Tetragonal Hf4RhAg from first principles

This crystal was modelled from Hf4RhAu (P4/mmm) by replacing Au by Ag.

We optimised the atoms and lattice with plane-wave r2SCAN in our DFT code, keeping the symmetry. For comparison we relaxed it with the hybrid HSE06 (our DFT code).

Computing times, on virtual CPUs of a shared AMD EPYC server
Method | k-points | One run
r2SCAN (our DFT code) | 11×11×4 | 67 s on 1 CPU
MS0 (VASP) | 11×11×4 | not given
r2SCAN+SOC (our DFT code) | 11×11×4 | 84 s on 2 CPUs
HSE06 (our DFT code) | 9×9×3 | 33 s on 6 CPUs
PBEsol+DMFT (w2dynamics) | 12×12×4 | not given
One run is the wall time to compute the 6-atom cell from scratch, at fixed geometry with those k-points, plus any analysis of its bands, orbitals and charges, which differs between methods. DMFT's k-points and times are for primitive cells, which can have fewer atoms, and one run covers its bands and all the iterations of its loop.

The plasma energy is the unscreened one, from the bands' slopes on the Fermi surface, which was sampled on a fine grid of its own, and not on the k-mesh. It is not the plasmon's energy, which is shifted by transitions between bands. Among metals that have been measured, Drude fits to optical data mostly come within 10% of such values for simple and noble metals. They are up to about 40% lower for transition metals and their compounds, and lower still for strongly correlated ones. The mean over directions is a root mean square, and can be far from the value in any one direction: here the values in the basal plane and along c differ by a factor of up to 1.8. Spin-orbit coupling can matter with Hf: in tests on metals with 5d elements, it lowered the plasma energy by 5% typically and 17% at most. The resistivity is only the part that phonons cause in a perfect, ordered crystal, by the Boltzmann equation with harmonic phonons and no thermal expansion. In tests, half of 74 compounds measured 1.1 to 2 times r2SCAN's value, or 1.2 to 2.1 times PBEsol's, in part from their defects. A quarter measured more, carbides often several times as much, and a few about a third less than was computed. Spin-orbit coupling is left out, and can matter with Hf: in tests with Ta, W, Re, Ir and Pt, leaving it out put the resistivity 4 to 36% low. The mean over directions is the inverse of the mean conductivity, and is near a polycrystal's value. HSE06 tends to make a metal's bands too wide and its moments too large, so a GGA is often nearer to measurement.

Tetragonal, P4/mmm (No. 123), with a = 3.233 Å, c = 11.234 Å
Rh 1a (0, 0, 0)
Hf 2g (0, 0, 0.3273), 2h (1/2, 1/2, 0.1472)
Ag 1d (1/2, 1/2, 1/2)

Method | Formation energy (eV/atom) | Volume per atom (Å³) | Resistivity from phonons at 300 K (mean over directions), in μΩ cm | Drude plasma energy (mean over directions), in eV
r2SCAN | −0.375 | 19.57 | 21.7 | 3.76
HSE06 | −0.412 | 19.81 | n/a | n/a

It has no band gap in r2SCAN. It has none in HSE06 either. Dynamical mean-field theory (PBEsol+DMFT in w2dynamics; U = 4.5 eV and J = 0.67 eV on Rh d) describes the paramagnet at 600 K. Such results depend on U and J. The paramagnet is a Fermi liquid. It has a mass enhancement of 1.0 and no large unscreened d moment.

At 0 K, r2SCAN finds no imaginary vibration in a supercell of 192 atoms.